Relaxed structures: Zr3Pt2AuAl3

In Zr3Pt2AuAl3, one Pt atom in 6 was replaced by Fe, Ni or Pd. All runs used one cell of 27 atoms, in which the atoms and the lattice relaxed.

Zr3Pt2AuAl3 (P31m), relaxed in r2SCAN:
{"group": "P31m", "cell": {"a": 6.844, "c": 4.002}, "sites": [["Al", "3c", 0, 0.7459, 0.5002], ["Au", "1a", 0, 0, 0.0002], ["Pt", "2b", "1/3", "2/3", 0.4996], ["Zr", "3c", 0, 0.4196, 0]]}

Zr3Pt2AuAl3 (P31m), relaxed in PBEsol:
{"group": "P31m", "cell": {"a": 6.822, "c": 3.959}, "sites": [["Al", "3c", 0, 0.745, 0.4998], ["Au", "1a", 0, 0, 0.9998], ["Pt", "2b", "1/3", "2/3", 0.5004], ["Zr", "3c", 0, 0.4188, 0]]}

Zr3Pt2AuAl3 (P31m), relaxed in r2SCAN+rVV10:
{"group": "P31m", "cell": {"a": 6.826, "c": 3.991}, "sites": [["Al", "3c", 0, 0.7463, 0.4999], ["Au", "1a", 0, 0, 0.9999], ["Pt", "2b", "1/3", "2/3", 0.5003], ["Zr", "3c", 0, 0.4198, 0]]}

Zr3Pt2AuAl3 (started in P31m), relaxed in HISS:
{"group": "P-62m", "cell": {"a": 6.815, "c": 4.0}, "sites": [["Al", "3f", 0, 0.7454, 0], ["Au", "1b", 0, 0, 0.5], ["Pt", "2c", "1/3", "2/3", 0], ["Zr", "3g", 0, 0.4219, 0.5]]}

Zr3Pt2AuAl3 (P31m), relaxed in HSE06:
{"group": "P31m", "cell": {"a": 6.836, "c": 3.994}, "sites": [["Al", "3c", 0, 0.745, 0.4999], ["Au", "1a", 0, 0, 0.9999], ["Pt", "2b", "1/3", "2/3", 0.5002], ["Zr", "3c", 0, 0.4204, 0]]}

Fe substituting for Pt in Zr3Pt2AuAl3 (P31m), 1 in 6, relaxed in r2SCAN:
{"group": "R3", "cell": {"a": 12.295, "c": 11.033}, "sites": [["Al", "9b", 0.0848, 0.2411, 0.4979], ["Al", "9b", 0.0855, 0.5083, 0.8292], ["Al", "9b", 0.0873, 0.2454, 0.8399], ["Au", "9b", 0.0056, 0.3355, 0.3335], ["Fe", "3a", 0, 0, 0.4989], ["Pt", "3a", 0, 0, 0.1468], ["Pt", "3a", 0, 0, 0.8549], ["Pt", "9b", 0.0014, 0.6678, 0.4998], ["Zr", "9b", 0.183, 0.1258, 0.6613], ["Zr", "9b", 0.1858, 0.1267, 0.3375], ["Zr", "9b", 0.1915, 0.7343, 0.6672]]}

Fe substituting for Pt in Zr3Pt2AuAl3 (P31m), 1 in 6, relaxed in PBEsol:
{"group": "R3", "cell": {"a": 12.28, "c": 10.861}, "sites": [["Al", "9b", 0.0861, 0.2409, 0.4977], ["Al", "9b", 0.0866, 0.5103, 0.829], ["Al", "9b", 0.0881, 0.2445, 0.8402], ["Au", "9b", 0.0054, 0.3353, 0.3335], ["Fe", "3a", 0, 0, 0.4989], ["Pt", "3a", 0, 0, 0.1461], ["Pt", "3a", 0, 0, 0.8557], ["Pt", "9b", 0.0013, 0.668, 0.4999], ["Zr", "9b", 0.1835, 0.1249, 0.6615], ["Zr", "9b", 0.1862, 0.1258, 0.3374], ["Zr", "9b", 0.1921, 0.7361, 0.6672]]}

Fe substituting for Pt in Zr3Pt2AuAl3 (P31m), 1 in 6, relaxed in r2SCAN+rVV10:
{"group": "R3", "cell": {"a": 12.264, "c": 11.002}, "sites": [["Al", "9b", 0.0848, 0.241, 0.498], ["Al", "9b", 0.0855, 0.5083, 0.8291], ["Al", "9b", 0.0872, 0.2455, 0.8399], ["Au", "9b", 0.0056, 0.3354, 0.3335], ["Fe", "3a", 0, 0, 0.4988], ["Pt", "3a", 0, 0, 0.1465], ["Pt", "3a", 0, 0, 0.855], ["Pt", "9b", 0.0014, 0.6678, 0.4998], ["Zr", "9b", 0.1831, 0.1258, 0.6616], ["Zr", "9b", 0.1858, 0.1267, 0.3374], ["Zr", "9b", 0.1915, 0.7344, 0.6672]]}

Fe substituting for Pt in Zr3Pt2AuAl3 (P31m), 1 in 6, relaxed in HISS:
{"group": "R3", "cell": {"a": 12.362, "c": 10.801}, "sites": [["Al", "9b", 0.0867, 0.5115, 0.4934], ["Al", "9b", 0.0867, 0.2407, 0.1642], ["Al", "9b", 0.0883, 0.2437, 0.5096], ["Au", "9b", 0.007, 0.3357, 0.0001], ["Fe", "3a", 0, 0, 0.165], ["Pt", "3a", 0, 0, 0.5276], ["Pt", "3a", 0, 0, 0.8067], ["Pt", "9b", 0.0016, 0.6681, 0.1664], ["Zr", "9b", 0.1808, 0.1233, 0.3281], ["Zr", "9b", 0.183, 0.1232, 0.0044], ["Zr", "9b", 0.192, 0.7375, 0.334]]}

Fe substituting for Pt in Zr3Pt2AuAl3 (P31m), 1 in 6, relaxed in HSE06:
{"group": "R3", "cell": {"a": 12.364, "c": 10.849}, "sites": [["Al", "9b", 0.0866, 0.241, 0.1643], ["Al", "9b", 0.0868, 0.5112, 0.4941], ["Al", "9b", 0.0882, 0.2439, 0.5087], ["Au", "9b", 0.0065, 0.3355, 0.0001], ["Fe", "3a", 0, 0, 0.1654], ["Pt", "3a", 0, 0, 0.5261], ["Pt", "3a", 0, 0, 0.8085], ["Pt", "9b", 0.0015, 0.6681, 0.1665], ["Zr", "9b", 0.1814, 0.1236, 0.3278], ["Zr", "9b", 0.1839, 0.124, 0.0046], ["Zr", "9b", 0.1919, 0.737, 0.3339]]}

Ni substituting for Pt in Zr3Pt2AuAl3 (P31m), 1 in 6, relaxed in r2SCAN:
{"group": "R3", "cell": {"a": 11.801, "c": 11.981}, "sites": [["Al", "9b", 0.0805, 0.2427, 0.4997], ["Al", "9b", 0.0837, 0.5029, 0.5001], ["Al", "9b", 0.0839, 0.5022, 0.8335], ["Au", "9b", 0.0001, 0.3337, 0.3333], ["Ni", "3a", 0, 0, 0.5004], ["Pt", "3a", 0, 0, 0.167], ["Pt", "3a", 0, 0, 0.8331], ["Pt", "9b", 0.0006, 0.6687, 0.5], ["Zr", "9b", 0.1898, 0.1376, 0.3361], ["Zr", "9b", 0.1898, 0.1372, 0.664], ["Zr", "9b", 0.1931, 0.72, 0.6665]]}

Ni substituting for Pt in Zr3Pt2AuAl3 (P31m), 1 in 6, relaxed in PBEsol:
{"group": "R3", "cell": {"a": 11.761, "c": 11.851}, "sites": [["Al", "9b", 0.0807, 0.2423, 0.1664], ["Al", "9b", 0.084, 0.5033, 0.1667], ["Al", "9b", 0.0844, 0.5029, 0.5001], ["Au", "9b", 0, 0.3331, 0.3333], ["Ni", "3a", 0, 0, 0.1671], ["Pt", "3a", 0, 0, 0.4995], ["Pt", "3a", 0, 0, 0.834], ["Pt", "9b", 0.0007, 0.6686, 0.1667], ["Zr", "9b", 0.1901, 0.1375, 0.0028], ["Zr", "9b", 0.1902, 0.1371, 0.3307], ["Zr", "9b", 0.1935, 0.7205, 0.3331]]}

Ni substituting for Pt in Zr3Pt2AuAl3 (P31m), 1 in 6, relaxed in r2SCAN+rVV10:
{"group": "R3", "cell": {"a": 11.77, "c": 11.951}, "sites": [["Al", "9b", 0.0804, 0.2428, 0.1664], ["Al", "9b", 0.0836, 0.5026, 0.1667], ["Al", "9b", 0.0839, 0.5021, 0.5002], ["Au", "9b", 0.0001, 0.3337, 0], ["Ni", "3a", 0, 0, 0.1671], ["Pt", "3a", 0, 0, 0.4995], ["Pt", "3a", 0, 0, 0.8338], ["Pt", "9b", 0.0006, 0.6686, 0.1667], ["Zr", "9b", 0.1898, 0.1377, 0.0028], ["Zr", "9b", 0.1899, 0.1373, 0.3306], ["Zr", "9b", 0.1931, 0.7199, 0.3331]]}

Ni substituting for Pt in Zr3Pt2AuAl3 (P31m), 1 in 6, relaxed in HISS:
{"group": "R3", "cell": {"a": 11.76, "c": 11.961}, "sites": [["Al", "9b", 0.0809, 0.2431, 0.1666], ["Al", "9b", 0.084, 0.5034, 0.1663], ["Al", "9b", 0.0847, 0.5028, 0.5005], ["Au", "9b", 0.0006, 0.3339, 0.3333], ["Ni", "3a", 0, 0, 0.1671], ["Pt", "3a", 0, 0, 0.4968], ["Pt", "3a", 0, 0, 0.8363], ["Pt", "9b", 0.0003, 0.6685, 0.1667], ["Zr", "9b", 0.1905, 0.1392, 0.0025], ["Zr", "9b", 0.1909, 0.1389, 0.3311], ["Zr", "9b", 0.1914, 0.1399, 0.6664]]}

Ni substituting for Pt in Zr3Pt2AuAl3 (P31m), 1 in 6, relaxed in HSE06:
{"group": "R3", "cell": {"a": 11.795, "c": 11.948}, "sites": [["Al", "9b", 0.0811, 0.2429, 0.4998], ["Al", "9b", 0.0842, 0.5036, 0.4997], ["Al", "9b", 0.0847, 0.503, 0.8337], ["Au", "9b", 0.0006, 0.3338, 0.6666], ["Ni", "3a", 0, 0, 0.5005], ["Pt", "3a", 0, 0, 0.169], ["Pt", "3a", 0, 0, 0.8308], ["Pt", "9b", 0.0004, 0.6685, 0.5], ["Zr", "9b", 0.1906, 0.1384, 0.3359], ["Zr", "9b", 0.191, 0.1381, 0.6642], ["Zr", "9b", 0.1922, 0.1396, 0.9998]]}

Pd substituting for Pt in Zr3Pt2AuAl3 (P31m), 1 in 6, relaxed in r2SCAN:
{"group": "R3", "cell": {"a": 11.862, "c": 11.991}, "sites": [["Al", "9b", 0.0842, 0.5018, 0.1665], ["Al", "9b", 0.0845, 0.2486, 0.1673], ["Al", "9b", 0.0847, 0.2483, 0.8327], ["Au", "9b", 0.0013, 0.3346, 0.6666], ["Pd", "3a", 0, 0, 0.4996], ["Pt", "3a", 0, 0, 0.1709], ["Pt", "3a", 0, 0, 0.8297], ["Pt", "9b", 0.0004, 0.6667, 0.1668], ["Zr", "9b", 0.1913, 0.1385, 0.0002], ["Zr", "9b", 0.1921, 0.7209, 0.9996], ["Zr", "9b", 0.1925, 0.7211, 0.3335]]}

Pd substituting for Pt in Zr3Pt2AuAl3 (P31m), 1 in 6, relaxed in PBEsol:
{"group": "R3", "cell": {"a": 11.823, "c": 11.858}, "sites": [["Al", "9b", 0.0844, 0.2482, 0.1665], ["Al", "9b", 0.0847, 0.2482, 0.834], ["Al", "9b", 0.0851, 0.2481, 0.4993], ["Au", "9b", 0.0013, 0.3346, 0.3333], ["Pd", "3a", 0, 0, 0.1661], ["Pt", "3a", 0, 0, 0.4964], ["Pt", "3a", 0, 0, 0.8377], ["Pt", "9b", 0.0005, 0.6667, 0.8335], ["Zr", "9b", 0.1914, 0.1382, 0.6667], ["Zr", "9b", 0.1924, 0.7215, 0.6664], ["Zr", "9b", 0.1929, 0.7216, 0.0002]]}

Pd substituting for Pt in Zr3Pt2AuAl3 (P31m), 1 in 6, relaxed in r2SCAN+rVV10:
{"group": "R3", "cell": {"a": 11.834, "c": 11.953}, "sites": [["Al", "9b", 0.0842, 0.2491, 0.1665], ["Al", "9b", 0.0844, 0.2487, 0.834], ["Al", "9b", 0.0847, 0.2485, 0.4993], ["Au", "9b", 0, 0.332, 0.6666], ["Pd", "3a", 0, 0, 0.1667], ["Pt", "3a", 0, 0, 0.4963], ["Pt", "3a", 0, 0, 0.8373], ["Pt", "9b", 0.0005, 0.6667, 0.8334], ["Zr", "9b", 0.1913, 0.1386, 0.6668], ["Zr", "9b", 0.1923, 0.7208, 0.6664], ["Zr", "9b", 0.1925, 0.7211, 0.0002]]}

Pd substituting for Pt in Zr3Pt2AuAl3 (P31m), 1 in 6, relaxed in HISS:
{"group": "R3", "cell": {"a": 11.823, "c": 11.969}, "sites": [["Al", "9b", 0.0835, 0.5017, 0.1665], ["Al", "9b", 0.0846, 0.2482, 0.1675], ["Al", "9b", 0.0849, 0.2479, 0.8326], ["Au", "9b", 0, 0.3318, 0], ["Pd", "3a", 0, 0, 0.4998], ["Pt", "3a", 0, 0, 0.1721], ["Pt", "3a", 0, 0, 0.8282], ["Pt", "9b", 0.0003, 0.6667, 0.1667], ["Zr", "9b", 0.19, 0.1387, 0.0002], ["Zr", "9b", 0.191, 0.7199, 0.9995], ["Zr", "9b", 0.1913, 0.72, 0.3337]]}

Pd substituting for Pt in Zr3Pt2AuAl3 (P31m), 1 in 6, relaxed in HSE06:
{"group": "R3", "cell": {"a": 11.857, "c": 11.948}, "sites": [["Al", "9b", 0.0841, 0.5023, 0.1665], ["Al", "9b", 0.0847, 0.248, 0.1675], ["Al", "9b", 0.085, 0.2478, 0.8325], ["Au", "9b", 0.0016, 0.3349, 0.6666], ["Pd", "3a", 0, 0, 0.4996], ["Pt", "3a", 0, 0, 0.172], ["Pt", "3a", 0, 0, 0.8285], ["Pt", "9b", 0.0003, 0.6667, 0.1668], ["Zr", "9b", 0.1905, 0.1383, 0.0001], ["Zr", "9b", 0.1916, 0.7208, 0.9997], ["Zr", "9b", 0.192, 0.7209, 0.3335]]}
